Relaxed structures: VOF3

The crystal structure of VOF3 was changed from Pnc2 to P-421m, P41 or P21/c. The composition was held, and the atoms and the lattice relaxed within each structure's symmetry.

VOF3 (P-421m), relaxed in PBE+D3(BJ) (VASP):
{"group": "P-42_1m", "cell": {"a": 8.162, "c": 4.096}, "sites": [["F", "4e", 0.1004, 0.6004, 0.2456], ["F", "8f", 0.109, 0.1579, 0.2521], ["O", "4e", 0.1298, 0.3702, 0.7726], ["V", "4e", 0.1363, 0.3637, 0.1611]]}

VOF3 (P41), relaxed in PBE+D3(BJ) (VASP):
{"group": "P4_1", "cell": {"a": 5.306, "c": 9.113}, "sites": [["F", "4a", 0.0626, 0.3777, 0.6215], ["F", "4a", 0.073, 0.1557, 0.1046], ["F", "4a", 0.2687, 0.4495, 0.8749], ["O", "4a", 0.2049, 0.4395, 0.3342], ["V", "4a", 0.0533, 0.6117, 0.7561]]}

VOF3 (P21/c), relaxed in PBE+D3(BJ) (VASP):
{"group": "P2_1/c", "cell": {"a": 4.854, "b": 12.521, "c": 4.791, "beta": 106.79}, "sites": [["F", "4e", 0.2155, 0.6915, 0.5013], ["F", "4e", 0.2185, 0.2092, 0.5246], ["F", "4e", 0.2254, 0.5802, 0.9749], ["O", "4e", 0.2366, 0.074, 0.9685], ["V", "4e", 0.0195, 0.1578, 0.7807]]}
